Relaxed structures: ZrTiSi4

One point defect at a time was put into ZrTiSi4: Si vacancy (next to 9 Si, 2 Ti and 3 Zr); Ti-on-Zr antisite; C interstitial. The perfect cell has 36 atoms. Its lattice was held, and the atoms relaxed.

A neutral Ti-on-Zr antisite in ZrTiSi4 (F222), 36-atom cell, relaxed in PBE:
{"group": "C222", "cell": {"a": 8.791, "b": 14.913, "c": 8.514}, "sites": [["Si", "4i", 0, 0, 0.1678], ["Si", "4j", 0, 0.5, 0.3395], ["Si", "4k", 0.25, 0.25, 0.5951], ["Si", "4k", 0.25, 0.25, 0.9076], ["Si", "8l", 0.0002, 0.1638, 0.3421], ["Si", "8l", 0.0011, 0.3329, 0.1601], ["Si", "8l", 0.2446, 0.0811, 0.4115], ["Si", "8l", 0.2498, 0.417, 0.0952], ["Ti", "2d", 0, 0, 0.5], ["Ti", "4k", 0.25, 0.25, 0.2523], ["Ti", "8l", 0.2497, 0.4166, 0.7502], ["Zr", "2b", 0, 0.5, 0], ["Zr", "4g", 0, 0.166, 0], ["Zr", "4h", 0, 0.3334, 0.5]]}

A neutral C interstitial in ZrTiSi4 (F222), 36-atom cell, relaxed in PBE:
{"group": "C2", "cell": {"a": 14.913, "b": 8.791, "c": 8.514, "beta": 90.0}, "sites": [["C", "2b", 0, 0.7228, 0.5], ["Si", "4c", 0.001, 0.3367, 0.1578], ["Si", "4c", 0.0067, 0.8615, 0.3222], ["Si", "4c", 0.083, 0.5886, 0.9014], ["Si", "4c", 0.0844, 0.0877, 0.0924], ["Si", "4c", 0.0871, 0.0893, 0.4105], ["Si", "4c", 0.0886, 0.5686, 0.6002], ["Si", "4c", 0.1672, 0.3364, 0.3391], ["Si", "4c", 0.1673, 0.8387, 0.8432], ["Si", "4c", 0.1676, 0.836, 0.1615], ["Si", "4c", 0.1716, 0.3267, 0.6582], ["Si", "4c", 0.2481, 0.5874, 0.094], ["Si", "4c", 0.2486, 0.5818, 0.4079], ["Ti", "4c", 0.0807, 0.5888, 0.2601], ["Ti", "4c", 0.0848, 0.089, 0.7516], ["Ti", "4c", 0.2486, 0.5868, 0.7498], ["Zr", "2a", 0, 0.837, 0], ["Zr", "2b", 0, 0.3298, 0.5], ["Zr", "4c", 0.1627, 0.8325, 0.5019], ["Zr", "4c", 0.1662, 0.3373, 0.997]]}
